Crystal record: Ta3Fe3S8 (R-3m)

This crystal was modelled from Ru3Fe3S8 (R-3m; itself made from Fe3O4 by substitution) by replacing Ru by Ta.

Method
Structure relaxed by PBE in the program VASP. Relaxed separately: the machine-learned potential MACE-MPA-0.

Computing times, on virtual CPUs of a shared server
Method | k-points | One run
PBE (VASP) | 6×6×6 | 4.5 min on 8 CPUs
MACE-MPA-0 | n/a | under 1 s on 1 CPU
One run is the wall time to compute the 14-atom cell from scratch, at fixed geometry with those k-points, plus any analysis of its bands, orbitals and charges, which differs between methods.

A machine-learned potential finds that this structure, once disturbed, distorts and gains at least 32 meV per atom. The density of states is a broadened average over interpolated bands, and can be 20% or more from the value at the Fermi level itself. The formation energy's elemental references include the S8 molecule. The spins were started parallel, and another order may lie lower.

Properties
Formation energy (eV/atom): PBE gives −0.620, MACE-MPA-0 gives −0.606
Spin moment per atom (μB): PBE gives 0.57
Volume per atom (Å³): PBE gives 17.83, MACE-MPA-0 gives 17.91
Bulk modulus (GPa): MACE-MPA-0 gives 69
Density of states within 0.4 eV of E_F (states/eV per atom): PBE gives 0.81

It has no band gap in PBE, and the states at the Fermi level are mainly Fe d and Ta d.

Stability
At 0 K, MACE-MPA-0 finds it unstable, with imaginary vibration at the zone centre (down to 150i cm⁻¹).

Structure
Trigonal, R-3m (No. 166, hexagonal axes), with a = 6.952 Å, c = 17.893 Å
S 18h (0.1730, 0.3460, 0.0842), 6c (0, 0, 1/4)
Fe 6c (0, 0, 0.1260), 3b (0, 0, 1/2)
Ta 9e (0, 1/2, 0)